Relaxed structures: ScGaAlN3

Shear strain was applied to ScGaAlN3 between [1-100] and [11-20]. The strain is the decrease of the right angle between them, in hundredths of a radian. Only the atoms relaxed in the strained cells.

ScGaAlN3 (P3m1), +1.8% shear strain between [1-100] and [11-20], relaxed in PBE (VASP):
6
Lattice="2.6555 1.549 0 -2.6281 1.5015 0 0 0 7.3932" pbc="T T T"
N 0.894 1.541 1.163
Sc -0.867 1.514 2.486
N 0.027 3.04 3.815
Al 0.895 1.532 4.958
N -0.867 1.518 6.092
Ga 0 0.007 7.361

ScGaAlN3 (P3m1), +3.6% shear strain between [1-100] and [11-20], relaxed in PBE (VASP):
6
Lattice="2.6692 1.5728 0 -2.6143 1.4777 0 0 0 7.3932" pbc="T T T"
N 0.908 1.556 1.163
Sc -0.855 1.502 2.487
N 0.053 3.029 3.815
Al 0.909 1.539 4.959
N -0.853 1.509 6.091
Ga 0.002 0.015 7.362

ScGaAlN3 (P3m1), +5.4% shear strain between [1-100] and [11-20], relaxed in PBE (VASP):
6
Lattice="2.683 1.5966 0 -2.6006 1.4539 0 0 0 7.3932" pbc="T T T"
N 0.921 1.572 1.162
Sc -0.842 1.491 2.488
N 0.079 3.018 3.814
Al 0.925 1.547 4.96
N -0.839 1.499 6.09
Ga 0.004 0.024 7.362
